MgOsP2 (R3m)

MgOsP2 was modelled from MgRuP2 (R3m; itself made from InP by substitution) by replacing Ru by Os.

How was it computed?
Structure relaxed by PBE in the program Quantum ESPRESSO. Relaxed separately: the machine-learned potential SevenNet-l3i5.

Computing times, on virtual CPUs of a shared server
Method | k-points | One run
PBE (Quantum ESPRESSO) | 11×11×11 | 2.5 min on 2 CPUs
SCAN (VASP) | 11×11×11 | not given
SevenNet-l3i5 | n/a | under 1 s on 1 CPU
One run is the wall time to compute the 4-atom cell from scratch, at fixed geometry with those k-points, plus any analysis of its bands, orbitals and charges, which differs between methods.

A machine-learned potential finds that this structure, once disturbed, distorts and gains at least 76 meV per atom. The density of states is a broadened average over interpolated bands, and can be 20% or more from the value at the Fermi level itself. The formation energy's elemental references include orthorhombic P. The Fermi velocity is from interpolated bands, which at times puts it 10 to 20% too low.

What does the calculation predict?
Formation energy (eV/atom): PBE gives −0.004, SevenNet-l3i5 gives −0.091
Volume per atom (Å³): PBE gives 20.95, SevenNet-l3i5 gives 20.74
Density of states at E_F (states/eV per atom): PBE gives 0.91
Mean Fermi velocity (10⁵ m/s): PBE gives 3.2

It has no band gap in PBE, and the states at the Fermi level are mainly P p and Os d.

What is known of its stability?
At 0 K, SevenNet-l3i5 finds almost no stiffness against one strain.

Where are the atoms?
The crystal is trigonal (R3m). Its primitive cell in POSCAR format:
MgOsP2
1.0
1.9224 3.3297 0
-1.9224 3.3297 0
0 -2.2198 6.5466
Mg P Os
1 2 1
Direct
0.4945 0.4945 0.4835
0.8895 0.8895 0.6686
0.3621 0.3621 0.0864
0.0038 0.0038 0.0115